Relaxed structures: Sc2O3

In Sc2O3, a fraction x of the Sc atoms was replaced by Ga. Every composition used one cell of 10 atoms with 4 of these sites, and the atoms and the lattice relaxed.

Sc3GaO6 (R-3), relaxed in PBEsol (VASP):
{"group": "R-3", "cell": {"a": 5.251, "c": 14.584}, "sites": [["Ga", "3a", 0, 0, 0], ["O", "18f", 0.0148, 0.3814, 0.2613], ["Sc", "3b", 0, 0, 0.5], ["Sc", "6c", 0, 0, 0.2975]]}

ScGa3O6 (R3), relaxed in PBEsol (VASP):
{"group": "R3", "cell": {"a": 5.135, "c": 13.786}, "sites": [["Ga", "3a", 0, 0, 0.2982], ["Ga", "3a", 0, 0, 0.5006], ["Ga", "3a", 0, 0, 0.9983], ["O", "9b", 0.0145, 0.314, 0.5898], ["O", "9b", 0.0572, 0.7046, 0.0746], ["Sc", "3a", 0, 0, 0.7096]]}
